Relaxed structures: TiS2

One point defect at a time was put into TiS2: S vacancy (site 1 of 2); S-on-Ti antisite. The perfect cell has 36 atoms. Its lattice was held, and the atoms relaxed.

TiS2 (I4/m), relaxed in r2SCAN+D3(BJ)-ATM:
{"group": "I4/m", "cell": {"a": 12.478, "c": 3.412}, "sites": [["S", "8h", 0.0384, 0.3346, 0], ["S", "8h", 0.1461, 0.8059, 0.5], ["Ti", "8h", 0.1654, 0.6691, 0]]}

A neutral S vacancy (site 1 of 2) in TiS2 (I4/m), 36-atom cell, spin-polarized, relaxed in r2SCAN:
35
Lattice="0 0 10.2771 -6.2856 -6.2856 -5.1385 6.2856 -6.2856 -5.1385" pbc="T T T"
Ti -1.962 -8.383 -6.824
S -1.819 -10.105 -5.139
Ti 2.143 -8.674 -5.139
S -2.085 -6.753 -5.139
Ti -1.962 -8.383 -3.453
S 3.798 -8.186 -3.49
S 0.508 -8.298 -3.443
S -3.843 -4.436 -3.439
S -0.454 -4.264 -3.442
Ti 1.993 -3.914 -3.117
S -1.937 -10.138 -1.73
Ti 2.135 -8.371 -1.697
S -2.076 -6.785 -1.692
S 2.11 -5.758 -1.737
Ti -2.084 -4.292 -1.742
S 1.853 -2.276 -1.612
Ti -2.142 -8.469 0
S 0.494 -8.375 0
S 3.86 -8.129 0
S -3.872 -4.606 0
S -0.487 -4.207 0
Ti 2.084 -4.15 0
S 1.853 -2.276 1.612
S -1.937 -10.138 1.73
Ti 2.135 -8.371 1.697
S -2.076 -6.785 1.692
S 2.11 -5.758 1.737
Ti -2.084 -4.292 1.742
Ti 1.993 -3.914 3.117
S 0.508 -8.298 3.443
S -3.843 -4.436 3.439
S -0.454 -4.264 3.442
S 3.798 -8.186 3.49
Ti -2.15 -4.202 5.139
S 1.806 -2.589 5.139

A neutral S vacancy (site 1 of 2) in TiS2 (I4/m), 36-atom cell, spin-polarized, relaxed in PBEsol:
35
Lattice="0 0 10.0744 -6.2068 -6.2068 -5.0372 6.2068 -6.2068 -5.0372" pbc="T T T"
Ti -1.956 -8.302 -6.691
S -1.764 -10.019 -5.037
Ti 2.129 -8.54 -5.037
S -2.076 -6.66 -5.037
Ti -1.956 -8.302 -3.384
S 0.483 -8.196 -3.374
S 3.786 -8.051 -3.417
S -3.826 -4.412 -3.367
S -0.432 -4.227 -3.381
Ti 1.977 -3.854 -3.079
S -1.894 -10.048 -1.689
Ti 2.123 -8.28 -1.666
S -2.042 -6.684 -1.659
S 2.081 -5.695 -1.695
Ti -2.072 -4.221 -1.707
S 1.807 -2.225 -1.574
Ti -2.12 -8.369 0
S 0.468 -8.266 0
S 3.838 -8.009 0
S -3.837 -4.555 0
S -0.458 -4.155 0
Ti 2.083 -4.084 0
S 1.807 -2.225 1.574
S -1.894 -10.048 1.689
Ti 2.123 -8.28 1.666
S -2.042 -6.684 1.659
S 2.081 -5.695 1.695
Ti -2.072 -4.221 1.707
Ti 1.977 -3.854 3.079
S 0.483 -8.196 3.374
S 3.786 -8.051 3.417
S -3.826 -4.412 3.367
S -0.432 -4.227 3.381
Ti -2.138 -4.154 5.037
S 1.746 -2.498 5.037

A neutral S vacancy (site 1 of 2) in TiS2 (I4/m), 36-atom cell, spin-polarized, relaxed in r2SCAN+D3(BJ)-ATM:
35
Lattice="0 0 10.2374 -6.2391 -6.2391 -5.1187 6.2391 -6.2391 -5.1187" pbc="T T T"
Ti -1.945 -8.334 -6.799
S -1.79 -10.052 -5.119
Ti 2.14 -8.583 -5.119
S -2.083 -6.708 -5.119
S 3.798 -8.108 -3.474
Ti -1.945 -8.334 -3.439
S 0.507 -8.205 -3.434
S -3.839 -4.411 -3.422
S -0.451 -4.256 -3.434
Ti 1.973 -3.885 -3.113
S -1.911 -10.09 -1.722
Ti 2.13 -8.295 -1.69
S -2.063 -6.737 -1.683
S 2.096 -5.721 -1.727
Ti -2.078 -4.263 -1.737
S 1.825 -2.246 -1.61
Ti -2.118 -8.419 0
S 0.489 -8.303 0
S 3.856 -8.061 0
S -3.865 -4.565 0
S -0.481 -4.19 0
Ti 2.065 -4.113 0
S 1.825 -2.246 1.61
S -1.911 -10.09 1.722
Ti 2.13 -8.295 1.69
S -2.063 -6.737 1.683
S 2.096 -5.721 1.727
Ti -2.078 -4.263 1.737
Ti 1.973 -3.885 3.113
S 0.507 -8.205 3.434
S -3.839 -4.411 3.422
S -0.451 -4.256 3.434
S 3.798 -8.108 3.474
Ti -2.148 -4.183 5.119
S 1.78 -2.551 5.119

A neutral S-on-Ti antisite in TiS2 (I4/m), 36-atom cell, relaxed in r2SCAN:
36
Lattice="0 0 10.2771 -6.2856 -6.2856 -5.1385 6.2856 -6.2856 -5.1385" pbc="T T T"
Ti -2.1 -8.421 -6.795
S -1.886 -10.187 -5.139
Ti 2.074 -8.291 -5.139
S -2.17 -6.857 -5.139
Ti -2.1 -8.421 -3.482
S 0.459 -8.337 -3.451
S 3.814 -8.157 -3.432
S -3.873 -4.414 -3.371
Ti 2.105 -8.446 -1.759
S -1.799 -10.14 -1.725
S -2.084 -6.786 -1.718
S 2.031 -5.806 -1.731
Ti -2.281 -4.235 -1.666
S 1.837 -2.479 -1.725
Ti -2.005 -8.393 0
S 0.511 -8.36 0
S 3.921 -8.108 0
S -3.945 -4.427 0
S -0.559 -4.202 0
Ti 2.026 -4.201 0
S -1.799 -10.14 1.725
S -2.084 -6.786 1.718
S 2.031 -5.806 1.731
Ti -2.281 -4.235 1.666
S 1.837 -2.479 1.725
Ti 2.105 -8.446 1.759
S 3.814 -8.157 3.432
S -3.873 -4.414 3.371
Ti 2.191 -4.153 3.432
S 0.459 -8.337 3.451
S -0.479 -4.174 3.465
S 2.134 -5.8 5.139
S -1.657 -3.901 5.139
S 1.913 -2.46 5.139
S -0.479 -4.174 6.812
Ti 2.191 -4.153 6.845

A neutral S-on-Ti antisite in TiS2 (I4/m), 36-atom cell, relaxed in PBEsol:
36
Lattice="0 0 10.0744 -6.2068 -6.2068 -5.0372 6.2068 -6.2068 -5.0372" pbc="T T T"
Ti -2.083 -8.314 -6.68
S -1.829 -10.063 -5.037
Ti 2.059 -8.224 -5.037
S -2.118 -6.727 -5.037
Ti -2.083 -8.314 -3.395
S 0.432 -8.259 -3.368
S 3.785 -8.017 -3.376
S -3.751 -4.364 -3.379
S -0.463 -4.141 -3.352
S -1.774 -10.032 -1.691
Ti 2.092 -8.313 -1.712
S -2.078 -6.682 -1.675
S 2.021 -5.758 -1.692
S 1.782 -2.421 -1.686
Ti -2.225 -4.16 -1.63
Ti -2.017 -8.318 0
S 0.473 -8.262 0
S 3.876 -7.992 0
S -3.907 -4.406 0
S -0.508 -4.153 0
Ti 2.031 -4.122 0
Ti -2.225 -4.16 1.63
S -1.774 -10.032 1.691
Ti 2.092 -8.313 1.712
S -2.078 -6.682 1.675
S 2.021 -5.758 1.692
S 1.782 -2.421 1.686
S 0.432 -8.259 3.368
S 3.785 -8.017 3.376
S -3.751 -4.364 3.379
S -0.463 -4.141 3.352
Ti 2.127 -4.097 3.366
S 2.077 -5.752 5.037
S -1.701 -3.902 5.037
S 1.832 -2.408 5.037
Ti 2.127 -4.097 6.708

A neutral S-on-Ti antisite in TiS2 (I4/m), 36-atom cell, relaxed in r2SCAN+D3(BJ)-ATM:
36
Lattice="0 0 10.2374 -6.2391 -6.2391 -5.1187 6.2391 -6.2391 -5.1187" pbc="T T T"
Ti -2.08 -8.361 -6.767
S -1.863 -10.126 -5.119
Ti 2.072 -8.225 -5.119
S -2.153 -6.795 -5.119
Ti -2.08 -8.361 -3.47
S 0.456 -8.265 -3.437
S 3.81 -8.089 -3.417
S -3.861 -4.393 -3.364
Ti 2.1 -8.376 -1.753
S -1.777 -10.082 -1.721
S -2.061 -6.734 -1.71
S 2.006 -5.763 -1.724
Ti -2.272 -4.218 -1.661
S 1.808 -2.436 -1.718
Ti -1.983 -8.348 0
S 0.509 -8.29 0
S 3.918 -8.032 0
S -3.937 -4.409 0
S -0.554 -4.174 0
Ti 1.998 -4.157 0
S -1.777 -10.082 1.721
S -2.061 -6.734 1.71
S 2.006 -5.763 1.724
Ti -2.272 -4.218 1.661
S 1.808 -2.436 1.718
Ti 2.1 -8.376 1.753
S 0.456 -8.265 3.437
S 3.81 -8.089 3.417
S -3.861 -4.393 3.364
S -0.472 -4.171 3.449
Ti 2.161 -4.113 3.417
S 2.12 -5.756 5.119
S -1.644 -3.872 5.119
S 1.882 -2.421 5.119
S -0.472 -4.171 6.788
Ti 2.161 -4.113 6.82
